Orthorhombic LiTb4CrO8 from first principles

The starting structure is that of LiLa4CuO8 (Cmmm), with La replaced by Tb, and Cu replaced by Cr.

VASP relaxed the atoms and the lattice in PBE+U, with PBE PAW potentials (Li_sv, O, Cr_pv, Tb_3), a 520 eV cutoff, Gaussian smearing of 0.05 eV, U = 3.7 eV on Cr d and 4×3×3 k-points along the computed cell's own vectors. r2SCAN was run once at that geometry, with no U, from the same starting spins. Its potential for Cr has the 3p shell in the core. The spins are collinear and spin–orbit coupling is left out, so no moment has an orbital part. An atom's moment is the part within a sphere round it, so the atoms' moments needn't add up to the cell's. In a test, such moments on V to Ni lay typically 0.2 to 0.4 μB from measured ordered moments. In a test, a search of spin orders like the one below ended with antiparallel spins for three in four known antiferromagnets, and with parallel ones for seven in eight ferromagnets.

Computing times, on virtual CPUs of a shared Intel Xeon server
Method | k-points | Work | Runs | Total CPU time
PBE+U (VASP) | 4×3×3 | 1 cell of 28 atoms, relaxed | 7 | 3.6 h
r2SCAN (VASP) | 4×3×3 | 1 cell of 28 atoms, fixed geometry | 1 | 70 min
A total includes any relaxation, mostly from another method's geometry, and further runs for band edges, spin states, other properties or references, whose cells and meshes can differ.

A machine-learned potential finds that the relaxed structure, once disturbed, distorts and gains about 56 meV per atom or more. The 4f electrons of Tb are frozen in the core, as in Tb³⁺, so no computed moment includes theirs. By Hund's rules the free ion has 9 μB, from spin and orbit together, and a crystal's field can lower that. The PBE+U formation energy is against the pure elements, each relaxed by the same method but with no U on Cr. It includes the fitted corrections of Wang et al. (2021) that the Materials Project uses: −0.687 eV for each O and −1.999 eV for each Cr. In a test on known compounds, such values lay typically 0.05 eV per atom from measured enthalpies, and over 0.18 in one case of ten. It doesn't show whether the crystal is stable against other compounds.

Property | Method and value
Net spin moment of the 28-atom cell, without the 4f electrons of Tb | PBE+U gives 0.00 μB, r2SCAN gives 0.00 μB
Formation energy | PBE+U gives −3.361 eV/atom
Volume | PBE+U gives 11.86 Å³ per atom

In PBE+U the state given has antiparallel spins that cancel, and a gap at the computed k-points. Its spins started with sizes of 4 μB on Cr. The cell was doubled to hold this order. The crystal was first relaxed from a start with parallel spins, and two other patterns of signs were then tried at that geometry. The lower lay 6 meV per atom of Cr below the first state, so it was relaxed in its turn and is the one given. The first had parallel spins, with a net moment of 6.00 μB for this cell. So small a difference leaves the true order open. The relaxation kept the symmetry of the atoms and their starting spins. Any distortions of under 0.02 Å were then averaged out.

The crystal is orthorhombic (Cmmm). Its 28-atom cell in fractional coordinates:
a, b, c = 6.523, 7.461, 7.461 Å; α, β, γ = 89.8°, 73.32°, 73.32°
Li 0 0.5 0
Li 0 0 0.5
O 0 0.7467 0.9973
O 0.6515 0.5871 0.5871
O 0.3485 0.9129 0.9129
O 0.3685 0.4079 0.9079
O 0.6315 0.5921 0.0921
O 0 0.2533 0.0027
O 0 0.5027 0.7533
O 0 0.4973 0.2467
O 0 0.2467 0.4973
O 0.6515 0.0871 0.0871
O 0.3485 0.4129 0.4129
O 0.3685 0.9079 0.4079
O 0.6315 0.0921 0.5921
O 0 0.7533 0.5027
O 0 0.0027 0.2533
O 0 0.9973 0.7467
Cr 0 0 0
Cr 0 0.5 0.5
Tb 0.2706 0.6823 0.1823
Tb 0.7294 0.3177 0.8177
Tb 0.2697 0.6826 0.6826
Tb 0.7303 0.8174 0.8174
Tb 0.2706 0.1823 0.6823
Tb 0.7294 0.8177 0.3177
Tb 0.2697 0.1826 0.1826
Tb 0.7303 0.3174 0.3174

Spin moments in μB, without the 4f electrons of Tb, in the same order of atoms:
PBE+U: 0.00 0.00 0.01 0.01 −0.01 0.00 0.00 0.01 −0.01 −0.01 −0.01 −0.01 0.01 0.00 0.00 −0.01 0.01 0.01 2.81 −2.81 0.00 0.00 0.00 0.00 0.00 0.00 0.00 0.00
r2SCAN: 0.00 0.00 0.02 0.01 −0.01 0.00 0.00 0.02 −0.02 −0.02 −0.02 −0.01 0.01 0.00 0.00 −0.02 0.02 0.02 2.72 −2.72 0.00 0.00 0.00 0.00 0.00 0.00 0.00 0.00